Relaxed structures: SrZrO3

Biaxial strain was applied to SrZrO3 in the (111) plane. Positive strain is tensile. The atoms and the rest of the lattice relaxed, so that the only stress is the imposed one.

SrZrO3 (Pm-3m), relaxed in PBE (GPAW):
{"group": "Pm-3m", "cell": {"a": 4.165}, "sites": [["O", "3c", 0, 0.5, 0.5], ["Sr", "1a", 0, 0, 0], ["Zr", "1b", 0.5, 0.5, 0.5]]}

SrZrO3 (Pm-3m), +1% biaxial strain in the (111) plane, relaxed in PBE (GPAW):
{"group": "R-3m", "cell": {"a": 5.949, "c": 7.157}, "sites": [["O", "9e", 0, 0.5, 0], ["Sr", "3a", 0, 0, 0], ["Zr", "3b", 0, 0, 0.5]]}

SrZrO3 (Pm-3m), +2% biaxial strain in the (111) plane, relaxed in PBE (GPAW):
{"group": "R-3m", "cell": {"a": 6.008, "c": 7.103}, "sites": [["O", "9e", 0, 0.5, 0], ["Sr", "3a", 0, 0, 0], ["Zr", "3b", 0, 0, 0.5]]}

SrZrO3 (Pm-3m), +3% biaxial strain in the (111) plane, relaxed in PBE (GPAW):
{"group": "R-3m", "cell": {"a": 6.067, "c": 7.053}, "sites": [["O", "9e", 0, 0.5, 0], ["Sr", "3a", 0, 0, 0], ["Zr", "3b", 0, 0, 0.5]]}

SrZrO3 (Pm-3m), +3% biaxial strain in the (111) plane, other dimensions held, relaxed in PBE (GPAW):
{"group": "R-3m", "cell": {"a": 6.067, "c": 7.214}, "sites": [["O", "9e", 0, 0.5, 0], ["Sr", "3a", 0, 0, 0], ["Zr", "3b", 0, 0, 0.5]]}
